Relaxed structures: MgCu4Sn

A uniaxial stress strained MgCu4Sn along [001]. Positive strain is tensile. The atoms and the rest of the lattice relaxed, so that the only stress is the imposed one.

MgCu4Sn (F-43m), -0.75% uniaxial strain along [001], relaxed in r2SCAN (VASP):
{"group": "I-4m2", "cell": {"a": 4.956, "c": 6.94}, "sites": [["Cu", "8i", 0, 0.2488, 0.3754], ["Mg", "2d", 0, 0.5, 0.75], ["Sn", "2a", 0, 0, 0]]}

MgCu4Sn (F-43m), -0.75% uniaxial strain along [001], relaxed in PBEsol (VASP):
{"group": "I-4m2", "cell": {"a": 4.94, "c": 6.917}, "sites": [["Cu", "8i", 0, 0.2489, 0.6247], ["Mg", "2c", 0, 0.5, 0.25], ["Sn", "2a", 0, 0, 0]]}

MgCu4Sn (F-43m), -1.5% uniaxial strain along [001], relaxed in r2SCAN (VASP):
{"group": "I-4m2", "cell": {"a": 4.967, "c": 6.887}, "sites": [["Cu", "8i", 0, 0.2486, 0.6248], ["Mg", "2c", 0, 0.5, 0.25], ["Sn", "2a", 0, 0, 0]]}

MgCu4Sn (F-43m), -1.5% uniaxial strain along [001], relaxed in PBEsol (VASP):
{"group": "I-4m2", "cell": {"a": 4.951, "c": 6.865}, "sites": [["Cu", "8i", 0, 0.2488, 0.3751], ["Mg", "2d", 0, 0.5, 0.75], ["Sn", "2a", 0, 0, 0]]}

MgCu4Sn (F-43m), -2.25% uniaxial strain along [001], relaxed in r2SCAN (VASP):
{"group": "I-4m2", "cell": {"a": 4.98, "c": 6.835}, "sites": [["Cu", "8i", 0, 0.2485, 0.375], ["Mg", "2d", 0, 0.5, 0.75], ["Sn", "2a", 0, 0, 0]]}

MgCu4Sn (F-43m), -2.25% uniaxial strain along [001], relaxed in PBEsol (VASP):
{"group": "I-4m2", "cell": {"a": 4.964, "c": 6.813}, "sites": [["Cu", "8i", 0, 0.2486, 0.375], ["Mg", "2d", 0, 0.5, 0.75], ["Sn", "2a", 0, 0, 0]]}

MgCu4Sn (F-43m), -2.25% uniaxial strain along [001], other dimensions held, relaxed in r2SCAN (VASP):
{"group": "I-4m2", "cell": {"a": 4.944, "c": 6.835}, "sites": [["Cu", "8i", 0, 0.2486, 0.6248], ["Mg", "2c", 0, 0.5, 0.25], ["Sn", "2a", 0, 0, 0]]}

MgCu4Sn (F-43m), -2.25% uniaxial strain along [001], other dimensions held, relaxed in PBEsol (VASP):
{"group": "I-4m2", "cell": {"a": 4.928, "c": 6.813}, "sites": [["Cu", "8i", 0, 0.2488, 0.6249], ["Mg", "2c", 0, 0.5, 0.25], ["Sn", "2a", 0, 0, 0]]}
